Relaxed structures: WMoSe2Te2

The amount of P in WMoSe2Te2 was varied, by putting it in place of one Se atom (next to 3 W) in cells of 24 and 12 atoms. In each cell the atoms and the lattice relaxed.

P substituting for Se (next to 3 W) in WMoSe2Te2 (Imm2), 12.5% P, relaxed in PBE+D3(BJ) (VASP):
24
Lattice="-3.3952 0.0213 -5.8411 -3.3953 -0.0213 5.8411 -1.6976 13.1875 -2.9697" pbc="T T T"
Se -5.092 11.52 -7.015
Mo -5.092 13.147 -5.097
Te -5.093 4.765 -4.749
Se -5.093 8.268 -4.739
Te -6.806 11.301 -4.098
Te -3.38 11.299 -4.099
Se -3.396 1.626 -4.031
W -3.364 6.67 -3.804
Mo -6.79 13.143 -2.093
Mo -3.396 13.142 -2.094
Se -6.794 5.037 -1.841
Se -3.392 5.038 -1.841
Te -6.785 8.523 -1.823
Te -3.401 8.523 -1.823
Se -5.093 11.5 -1.171
Te -5.09 1.812 -1.109
Te -1.7 1.815 -1.107
W -1.698 6.645 -0.853
W -5.093 6.651 -0.812
Mo -5.094 13.141 0.739
Te -5.094 4.702 1.097
P -5.093 8.117 1.103
Se -3.394 1.611 1.803
W -3.427 6.648 2.037

P substituting for Se (next to 3 W) in WMoSe2Te2 (Imm2), 25% P, relaxed in PBE+D3(BJ) (VASP):
12
Lattice="-3.4073 0 0 0 0.2697 -5.8207 1.7036 -12.9069 -2.2862" pbc="T T T"
Te 0 -8.044 -7.096
Se -1.704 -11.131 -6.525
W -1.704 -6.098 -6.147
Mo -1.704 0.178 -5.25
Se 0 -1.494 -4.423
Se -1.704 -7.773 -4.182
Te -1.704 -4.382 -4.018
Te 0 -11.079 -3.627
W 0 -6.247 -3.026
Mo 0 0.007 -2.416
Te -1.704 -1.883 -1.471
P 0 -4.836 -1.084
